Cs2Zn2Cl3Br3 (P-6m2)

This crystal was built from Cs2Cd2Cl3Br3 (P-6m2; itself made from CsCdBr3 by substitution) by replacing Cd by Zn.

PBE: plane-wave DFT (Quantum ESPRESSO), gave the structure
PBE0: hybrid DFT (VASP), at the PBE geometry
PET-OMAD-S: machine-learned potential, relaxed for itself

Computing times, on virtual CPUs of a shared server
Method | k-points | One run
PBE (Quantum ESPRESSO) | 4×4×4 | 4.2 min on 4 CPUs
PBE0 (VASP) | 2×2×2 | not given
PET-OMAD-S | n/a | under 1 s on 1 CPU
One run is the wall time to compute the 10-atom cell from scratch, at fixed geometry with those k-points, plus any analysis of its bands, orbitals and charges, which differs between methods.

The formation energy's elemental references include the Br2 molecule.

The crystal is hexagonal (P-6m2). Its primitive cell in JSON:
{"lattice_angstrom": [[3.8038, 0.0, 6.5884], [-7.6076, 0.0, 0.0], [0.0, -6.3411, 0.0]], "species": ["Cl", "Cl", "Cl", "Br", "Br", "Br", "Zn", "Zn", "Cs", "Cs"], "fractional": [[0.149, 0.851, 0.0], [0.149, 0.2979, 0.0], [0.7021, 0.851, 0.0], [0.3174, 0.1587, 0.5], [0.8413, 0.6826, 0.5], [0.8413, 0.1587, 0.5], [0.0, 0.0, 0.7563], [0.0, 0.0, 0.2437], [0.3333, 0.6667, 0.5], [0.6667, 0.3333, 0.0]]}

Band gap (eV): PBE gives 3.51, PBE0 gives 5.53
Formation energy (eV/atom): PBE gives −1.435, PET-OMAD-S gives −1.462
Volume per atom (Å³): PBE gives 31.78, PET-OMAD-S gives 29.00
Bulk modulus (GPa): PET-OMAD-S gives 16
Harmonic-mean electron mass (m_e): PBE gives 0.373

In PBE the gap is direct; the valence edge is mainly Br p.

At 0 K, PET-OMAD-S finds no imaginary vibration in a supercell of 80 atoms.